Computed properties of Ru5Ni2Sn4 (P3m1)

Ru5Ni2Sn4 was modelled from Co5Ni2Ge4 (P3m1; itself made from Co7Ge4 by substitution) by replacing Co by Ru, then replacing Ge by Sn.

How was it computed?
r2SCAN: meta-GGA DFT (VASP), gave the structure
PBEsol: plane-wave DFT (VASP), relaxed for itself

Computing times, on virtual CPUs of a shared Intel Xeon server
Method | k-points | One run
r2SCAN (VASP) | 10×10×3 | not given
r2SCAN (GPAW) | 10×10×3 | 23 min on 8 CPUs
PBEsol (VASP) | 10×10×3 | not given
PBEsol+DMFT (w2dynamics) | 10×10×4 | not given
One run is the wall time to compute the 11-atom cell from scratch, at fixed geometry with those k-points, plus any analysis of its bands, orbitals and charges, which differs between methods. DMFT's k-points and times are for primitive cells, which can have fewer atoms, and one run covers its bands and all the iterations of its loop.

r2SCAN tends to overstate a metal's moments. The spins were started parallel, and another order may lie lower.

What does the calculation predict?
Method | Formation energy (eV/atom) | Spin moment per atom (μB) | Volume per atom (Å³)
r2SCAN | 0.061 | 0.25 | 16.18
PBEsol | 0.052 | 0.09 | 15.84

It has no band gap in r2SCAN, and the states at the Fermi level are mainly Ru d and Ni d. Dynamical mean-field theory (PBEsol+DMFT in w2dynamics; U = 8.5 eV and J = 0.93 eV on Ni d; U = 4.7 eV and J = 0.62 eV on Ru d) describes the paramagnet at 600 K. Such results depend on U and J. The paramagnet is a Fermi liquid. It has a mass enhancement of 1.6 and unscreened d moments of up to 0.7 μB.

What is known of its stability?
At 0 K, the machine-learned potential PET-OMat-S finds no imaginary vibration in a supercell of 44 atoms. In r2SCAN it is unstable against its elements.

Where are the atoms?
The crystal is trigonal (P3m1). Its primitive cell in JSON:
{"lattice_angstrom": [[4.3614, 0.0, 0.0], [-2.1807, 3.7771, 0.0], [0.0, 0.0, 10.8024]], "species": ["Ru", "Ru", "Ru", "Ru", "Ru", "Ni", "Ni", "Sn", "Sn", "Sn", "Sn"], "fractional": [[0.0, 0.0, 0.8816], [0.0, 0.0, 0.1259], [0.0, 0.0, 0.6189], [0.6667, 0.3333, 0.4564], [0.3333, 0.6667, 0.7855], [0.0, 0.0, 0.3654], [0.3333, 0.6667, 0.2803], [0.6667, 0.3333, 0.7244], [0.6667, 0.3333, 0.2166], [0.3333, 0.6667, 0.025], [0.3333, 0.6667, 0.5199]]}